Relaxed structures: CoNi2Zn

Films of CoNi2Zn with (100) faces were cut to different thicknesses. Each has the bulk's composition, and bare surfaces. Indices refer to the conventional cell of the ordered crystal (I4/mmm). On the tetragonal axes of the simpler crystal in which Co and Zn aren't told apart, (100) is of the type {110}. The in-plane lattice was held at the bulk's, and all atoms relaxed.

CoNi2Zn (I4/mmm), spin-polarized, relaxed in r2SCAN+rVV10:
{"group": "I4/mmm", "cell": {"a": 3.594, "c": 6.867}, "sites": [["Co", "2a", 0, 0, 0], ["Ni", "4d", 0, 0.5, 0.25], ["Zn", "2b", 0, 0, 0.5]]}

The (100) surface of CoNi2Zn (I4/mmm), 3.5 Å film, spin-polarized, relaxed in r2SCAN:
8
Lattice="6.8933 0 0 0 3.6072 0 0 0 14.7727" pbc="T T F"
Zn 0 1.804 6.264
Ni 1.848 0 6.596
Ni 5.046 0 6.596
Co 3.447 1.804 6.69
Co 0 0 8.082
Ni 1.599 1.804 8.177
Ni 5.294 1.804 8.177
Zn 3.447 0 8.509

The (100) surface of CoNi2Zn (I4/mmm), 3.5 Å film, spin-polarized, relaxed in PBEsol:
8
Lattice="6.9441 0 0 0 3.5454 0 0 0 14.7727" pbc="T T F"
Zn 0 1.773 6.194
Ni 1.942 0 6.606
Ni 5.002 0 6.606
Co 3.472 1.773 6.856
Co 0 0 7.917
Ni 1.53 1.773 8.166
Ni 5.414 1.773 8.166
Zn 3.472 0 8.578

The (100) surface of CoNi2Zn (I4/mmm), 3.5 Å film, spin-polarized, relaxed in r2SCAN+rVV10:
8
Lattice="6.8671 0 0 0 3.594 0 0 0 14.7727" pbc="T T F"
Zn 0 1.797 6.267
Ni 1.835 0 6.594
Ni 5.032 0 6.594
Co 3.434 1.797 6.681
Co 0 0 8.092
Ni 1.598 1.797 8.178
Ni 5.269 1.797 8.178
Zn 3.434 0 8.506

The (100) surface of CoNi2Zn (I4/mmm), 5.3 Å film, spin-polarized, relaxed in r2SCAN:
12
Lattice="6.8933 0 0 0 3.6072 0 0 0 16.5454" pbc="T T F"
Zn 0 1.804 6.334
Co 3.447 1.804 6.509
Ni 1.723 0 6.571
Ni 5.17 0 6.571
Co 0 0 8.273
Zn 3.447 0 8.273
Ni 1.674 1.804 8.273
Ni 5.219 1.804 8.273
Ni 1.723 0 9.975
Ni 5.17 0 9.975
Co 3.447 1.804 10.036
Zn 0 1.804 10.212

The (100) surface of CoNi2Zn (I4/mmm), 5.3 Å film, spin-polarized, relaxed in PBEsol:
12
Lattice="6.9441 0 0 0 3.5454 0 0 0 16.5454" pbc="T T F"
Zn 0 1.773 6.421
Co 3.472 1.773 6.536
Ni 1.765 0 6.583
Ni 5.179 0 6.583
Co 0 0 8.273
Zn 3.472 0 8.273
Ni 1.721 1.773 8.273
Ni 5.223 1.773 8.273
Ni 1.765 0 9.963
Ni 5.179 0 9.963
Co 3.472 1.773 10.009
Zn 0 1.773 10.124

The (100) surface of CoNi2Zn (I4/mmm), 5.3 Å film, spin-polarized, relaxed in r2SCAN+rVV10:
12
Lattice="6.8671 0 0 0 3.594 0 0 0 16.5454" pbc="T T F"
Zn 0 1.797 6.334
Co 3.434 1.797 6.509
Ni 1.717 0 6.571
Ni 5.15 0 6.571
Co 0 0 8.273
Zn 3.434 0 8.273
Ni 1.668 1.797 8.273
Ni 5.199 1.797 8.273
Ni 1.717 0 9.975
Ni 5.15 0 9.975
Co 3.434 1.797 10.037
Zn 0 1.797 10.212

The (100) surface of CoNi2Zn (I4/mmm), 7.1 Å film, spin-polarized, relaxed in r2SCAN:
16
Lattice="6.8933 0 0 0 3.6072 0 0 0 18.3181" pbc="T T F"
Zn 0 1.804 6.36
Co 3.447 1.804 6.497
Ni 1.753 0 6.569
Ni 5.14 0 6.569
Co 0 0 8.201
Ni 1.719 1.804 8.248
Ni 5.174 1.804 8.248
Zn 3.447 0 8.31
Zn 0 1.804 10.008
Ni 1.728 0 10.07
Ni 5.166 0 10.07
Co 3.447 1.804 10.117
Ni 1.694 1.804 11.749
Ni 5.2 1.804 11.749
Co 0 0 11.821
Zn 3.447 0 11.958

The (100) surface of CoNi2Zn (I4/mmm), 7.1 Å film, spin-polarized, relaxed in PBEsol:
16
Lattice="6.9441 0 0 0 3.5454 0 0 0 18.3181" pbc="T T F"
Zn 0 1.773 6.393
Ni 1.812 0 6.586
Ni 5.132 0 6.586
Co 3.472 1.773 6.561
Co 0 0 8.175
Ni 1.74 1.773 8.245
Ni 5.204 1.773 8.245
Zn 3.472 0 8.361
Zn 0 1.773 9.957
Ni 1.732 0 10.074
Ni 5.212 0 10.074
Co 3.472 1.773 10.144
Ni 1.66 1.773 11.732
Ni 5.284 1.773 11.732
Co 0 0 11.757
Zn 3.472 0 11.925

The (100) surface of CoNi2Zn (I4/mmm), 7.1 Å film, spin-polarized, relaxed in r2SCAN+rVV10:
16
Lattice="6.8671 0 0 0 3.594 0 0 0 18.3181" pbc="T T F"
Zn 0 1.797 6.361
Co 3.434 1.797 6.498
Ni 1.746 0 6.57
Ni 5.121 0 6.57
Co 0 0 8.204
Ni 1.712 1.797 8.25
Ni 5.155 1.797 8.25
Zn 3.434 0 8.312
Zn 0 1.797 10.006
Ni 1.721 0 10.068
Ni 5.146 0 10.068
Co 3.434 1.797 10.114
Ni 1.687 1.797 11.748
Ni 5.18 1.797 11.748
Co 0 0 11.82
Zn 3.434 0 11.957
